Computed properties of Fe3Au3O8 (R32)

This crystal was modelled from Co3Au3O8 (R32; itself made from Pt3O4 by substitution) by replacing Co by Fe.

We optimised the atoms and lattice with plane-wave PBE in GPAW, keeping the symmetry. For comparison we relaxed it with the machine-learned potential PET-OMat-S.

Computing times, on virtual CPUs of a shared server
Method | k-points | One run
PBE (GPAW) | 6×6×6 | 5.3 min on 8 CPUs
PET-OMat-S | n/a | under 1 s on 1 CPU
One run is the wall time to compute the 14-atom cell from scratch, at fixed geometry with those k-points, plus any analysis of its bands, orbitals and charges, which differs between methods.

The density of states is a broadened average over interpolated bands, and can be 20% or more from the value at the Fermi level itself. PBE often misses the gap of magnetic compounds like this one. The spins were started parallel, and another order may lie lower.

The crystal is trigonal (R32). Its primitive cell in POSCAR format:
Fe3Au3O8
1.0
3.9452 2.2778 3.2948
-3.9452 2.2778 3.2948
0 -4.5556 3.2948
O Fe Au
8 3 3
Direct
0 0.5256 0.4744
0.5256 0.4744 0
0.4744 0 0.5256
0 0 0
0.5 0.0211 0.9789
0.0211 0.9789 0.5
0.5 0.5 0.5
0.9789 0.5 0.0211
0.7471 0.5 0.2529
0.2529 0.7471 0.5
0.5 0.2529 0.7471
0.7402 0 0.2598
0.2598 0.7402 0
0 0.2598 0.7402

At 0 K, PET-OMat-S finds it unstable, with imaginary vibration at the zone centre (down to 107i cm⁻¹).

Property | PBE | PET-OMat-S
Formation energy (eV/atom) | −0.441 | n/a
Spin moment per atom (μB) | 0.60 | n/a
Volume per atom (Å³) | 12.69 | 12.96
Bulk modulus (GPa) | n/a | 141
Density of states within 0.4 eV of E_F (states/eV per atom) | 0.59 | n/a

It has no band gap in PBE, and the states at the Fermi level are mainly Fe d. In VASP, PBE gives a formation energy of −0.523 eV/atom and a volume per atom of 12.37 Å³. Local-orbital PBEsol in the program SIESTA disagrees on the formation energy, giving −0.575 eV/atom.